Relaxed structures: Li2MnCoP2

In Li2MnCoP2, a fraction x of the Mn atoms was replaced by V. Every composition used one cell of 12 atoms with 2 of these sites, and the atoms and the lattice relaxed.

Li2VCoP2 (P-4m2), spin-polarized, relaxed in PBE:
{"group": "P-4m2", "cell": {"a": 3.691, "c": 6.211}, "sites": [["Co", "1b", 0.5, 0.5, 0], ["Li", "2g", 0, 0.5, 0.6478], ["P", "2g", 0, 0.5, 0.2291], ["V", "1a", 0, 0, 0]]}
